Computed properties of Sn2CdSTe2 (P-3m1)

Sn2CdSTe2 was modelled from Sn2GeSTe2 (P-3m1; itself made from Sn2GeTe3 by substitution) by replacing Ge by Cd.

How was it computed?
We optimised the atoms and lattice with plane-wave r2SCAN in VASP, keeping the symmetry. For comparison we relaxed it with PBEsol (VASP) and the machine-learned potential PET-OMat-S.

Computing times, on virtual CPUs of a shared AMD EPYC server
Method | k-points | One run
r2SCAN (VASP) | 10×10×4 | not given
r2SCAN (GPAW) | 10×10×4 | 4.8 min on 4 CPUs
PBEsol (VASP) | 10×10×4 | not given
LAK (VASP) | 10×10×4 | not given
HSE06 (VASP) | 10×10×4 | not given
PET-OMat-S | n/a | under 1 s on 1 CPU
One run is the wall time to compute the 6-atom cell from scratch, at fixed geometry with those k-points, plus any analysis of its bands, orbitals and charges, which differs between methods. HSE06 (VASP) takes its exact exchange from every second k-point along each axis.

The formation energy's elemental references include the S8 molecule. The density of states is a broadened average over interpolated bands, and can be 20% or more from the value at the Fermi level itself.

What does the calculation predict?
Property | r2SCAN | PBEsol | PET-OMat-S
Formation energy (eV/atom) | −0.341 | −0.326 | −0.325
Volume per atom (Å³) | 28.18 | 27.08 | 28.64
Bulk modulus (GPa) | n/a | n/a | 47
Density of states at E_F (states/eV per atom) | 0.03 | 0.09 | n/a

It has no band gap in r2SCAN.

What is known of its stability?
At 0 K, PET-OMat-S finds no imaginary vibration in a supercell of 24 atoms.

Where are the atoms?
The crystal is trigonal (P-3m1). Its primitive cell in extended XYZ format, in Å:
6
Lattice="4.3426 0 0 -2.1713 3.7608 0 0 0 10.3526" pbc="T T T"
S 0 0 0
Cd 0 0 5.176
Sn 0 2.507 8.825
Sn 2.171 1.254 1.528
Te 0 2.507 3.457
Te 2.171 1.254 6.896